Relaxed structures: GeSeTe

Sheets with different numbers of (001) layers were taken from layered GeSeTe, stacked as in the bulk. Indices refer to the conventional cell of the ordered crystal (Pmm2). On the tetragonal axes of the simpler crystal in which Se and Te aren't told apart, (001) is of the type {001}. Each sheet stands free in vacuum, and its atoms and in-plane lattice relaxed.

GeSeTe (Pmm2), relaxed in rVV10 (our DFT code):
{"group": "Pmm2", "cell": {"a": 3.754, "b": 4.044, "c": 5.865}, "sites": [["Ge", "1a", 0, 0, 0.9992], ["Se", "1c", 0.5, 0, 0.7276], ["Te", "1b", 0, 0.5, 0.3031]]}

GeSeTe (Pmm2), relaxed in LDA (CP2K):
{"group": "Pmm2", "cell": {"a": 3.595, "b": 3.908, "c": 5.716}, "sites": [["Ge", "1a", 0, 0, 0.9987], ["Se", "1c", 0.5, 0, 0.7232], ["Te", "1b", 0, 0.5, 0.3081]]}

A sheet of GeSeTe (Pmm2), 1 layer, unstable to distortion according to a learned potential, relaxed in r2SCAN+D3(BJ) (our DFT code):
3
Lattice="3.9314 0 0 0 3.7562 0 0 0 16.389" pbc="T T F"
Te 1.966 0 6.607
Ge 0 0 8.291
Se 0 1.878 9.78

A sheet of GeSeTe (Pmm2), 1 layer, unstable to distortion according to a learned potential, relaxed in rVV10 (our DFT code):
3
Lattice="4.0072 0 0 0 3.8149 0 0 0 16.389" pbc="T T F"
Te 2.004 0 6.557
Ge 0 0 8.301
Se 0 1.907 9.82

A sheet of GeSeTe (Pmm2), 1 layer, unstable to distortion according to a learned potential, relaxed in LDA (CP2K):
3
Lattice="3.871 0 0 0 3.6638 0 0 0 16.389" pbc="T T F"
Te 1.936 0 6.579
Ge 0 0 8.299
Se 0 1.832 9.8

A sheet of GeSeTe (Pmm2), 2 layers, relaxed in r2SCAN+D3(BJ) (our DFT code):
6
Lattice="3.9236 0 0 0 3.7106 0 0 0 22.2657" pbc="T T F"
Te 1.962 0 6.577
Ge 0 0 8.287
Se 0 1.855 9.816
Te 1.962 0 12.452
Ge 0 0 14.171
Se 0 1.855 15.683

A sheet of GeSeTe (Pmm2), 2 layers, relaxed in rVV10 (our DFT code):
6
Lattice="4.0232 0 0 0 3.7342 0 0 0 22.2657" pbc="T T F"
Te 2.012 0 6.526
Ge 0 0 8.316
Se 0 1.867 9.92
Te 2.012 0 12.358
Ge 0 0 14.151
Se 0 1.867 15.715

A sheet of GeSeTe (Pmm2), 2 layers, relaxed in LDA (CP2K):
6
Lattice="3.8893 0 0 0 3.6022 0 0 0 22.2657" pbc="T T F"
Te 1.945 0 6.657
Ge 0 0 8.418
Se 0 1.801 9.995
Te 1.945 0 12.285
Ge 0 0 14.052
Se 0 1.801 15.579

A sheet of GeSeTe (Pmm2), 3 layers, relaxed in r2SCAN+D3(BJ) (our DFT code):
9
Lattice="3.928 0 0 0 3.7145 0 0 0 28.1423" pbc="T T F"
Te 1.964 0 6.585
Ge 0 0 8.285
Se 0 1.857 9.811
Te 1.964 0 12.433
Ge 0 0 14.155
Se 0 1.857 15.687
Te 1.964 0 18.35
Ge 0 0 20.054
Se 0 1.857 21.564

A sheet of GeSeTe (Pmm2), 3 layers, relaxed in rVV10 (our DFT code):
9
Lattice="4.0275 0 0 0 3.7405 0 0 0 28.1423" pbc="T T F"
Te 2.014 0 6.528
Ge 0 0 8.311
Se 0 1.87 9.908
Te 2.014 0 12.366
Ge 0 0 14.164
Se 0 1.87 15.766
Te 2.014 0 18.252
Ge 0 0 20.034
Se 0 1.87 21.596

A sheet of GeSeTe (Pmm2), 3 layers, relaxed in LDA (CP2K):
9
Lattice="3.8946 0 0 0 3.588 0 0 0 28.1423" pbc="T T F"
Te 1.947 0 6.721
Ge 0 0 8.488
Se 0 1.794 10.068
Te 1.947 0 12.387
Ge 0 0 14.165
Se 0 1.794 15.746
Te 1.947 0 18.094
Ge 0 0 19.861
Se 0 1.794 21.395

A sheet of GeSeTe (Pmm2), 5 layers, relaxed in r2SCAN+D3(BJ) (our DFT code):
15
Lattice="3.9306 0 0 0 3.7099 0 0 0 39.8957" pbc="T T F"
Te 1.965 0 6.572
Ge 0 0 8.274
Se 0 1.855 9.801
Te 1.965 0 12.424
Ge 0 0 14.143
Se 0 1.855 15.675
Te 1.965 0 18.329
Ge 0 0 20.04
Se 0 1.855 21.57
Te 1.965 0 24.209
Ge 0 0 25.927
Se 0 1.855 27.459
Te 1.965 0 30.115
Ge 0 0 31.822
Se 0 1.855 33.332

A sheet of GeSeTe (Pmm2), 5 layers, relaxed in rVV10 (our DFT code):
15
Lattice="4.033 0 0 0 3.738 0 0 0 39.8957" pbc="T T F"
Te 2.017 0 6.516
Ge 0 0 8.301
Se 0 1.869 9.902
Te 2.017 0 12.348
Ge 0 0 14.144
Se 0 1.869 15.745
Te 2.017 0 18.251
Ge 0 0 20.043
Se 0 1.869 21.643
Te 2.017 0 24.145
Ge 0 0 25.939
Se 0 1.869 27.542
Te 2.017 0 30.013
Ge 0 0 31.797
Se 0 1.869 33.36

A sheet of GeSeTe (Pmm2), 5 layers, relaxed in LDA (CP2K):
15
Lattice="3.9003 0 0 0 3.5935 0 0 0 39.8957" pbc="T T F"
Te 1.95 0 6.892
Ge 0 0 8.654
Se 0 1.797 10.232
Te 1.95 0 12.541
Ge 0 0 14.316
Se 0 1.797 15.89
Te 1.95 0 18.271
Ge 0 0 20.046
Se 0 1.797 21.622
Te 1.95 0 23.999
Ge 0 0 25.77
Se 0 1.797 27.35
Te 1.95 0 29.685
Ge 0 0 31.447
Se 0 1.797 32.977
